Relaxed structures: CoPdNi

Films of CoPdNi with (11-20) faces were cut to different thicknesses. Each has the bulk's composition, and bare surfaces. The in-plane lattice was held at the bulk's, and all atoms relaxed.

The (11-20) surface of CoPdNi (P3m1), 7.8 Å film, spin-polarized, relaxed in PBEsol:
18
Lattice="6.2022 0 0 0 4.4881 0 0 0 19.4738" pbc="T T F"
Pd 6.164 2.252 6.358
Ni 2.178 0.726 6.755
Co 4.057 3.74 6.809
Pd 0.01 0.007 7.691
Co 4.085 1.511 7.826
Ni 2.118 2.968 7.827
Ni 2.148 0.743 9.123
Pd 6.197 2.246 9.054
Co 4.055 3.76 9.128
Co 4.055 1.516 10.345
Pd 6.197 0.002 10.42
Ni 2.148 2.987 10.35
Ni 2.118 0.723 11.647
Co 4.085 3.755 11.648
Pd 0.01 2.251 11.783
Co 4.057 1.496 12.664
Ni 2.178 2.97 12.718
Pd 6.164 0.008 13.116
